Relaxed structures: YSc2N3

In YSc2N3, every Y atom was replaced by Al or In. Each began in the structure of YSc2N3, and the atoms and the lattice relaxed within its symmetry.

InSc2N3 (Immm), held on the lattice of YSc2N3, relaxed in PBEsol (VASP):
{"group": "Immm", "cell": {"a": 3.25, "b": 4.629, "c": 9.775}, "sites": [["In", "2a", 0, 0, 0], ["N", "2d", 0, 0.5, 0], ["N", "4j", 0, 0.5, 0.324], ["Sc", "4i", 0, 0, 0.3327]]}
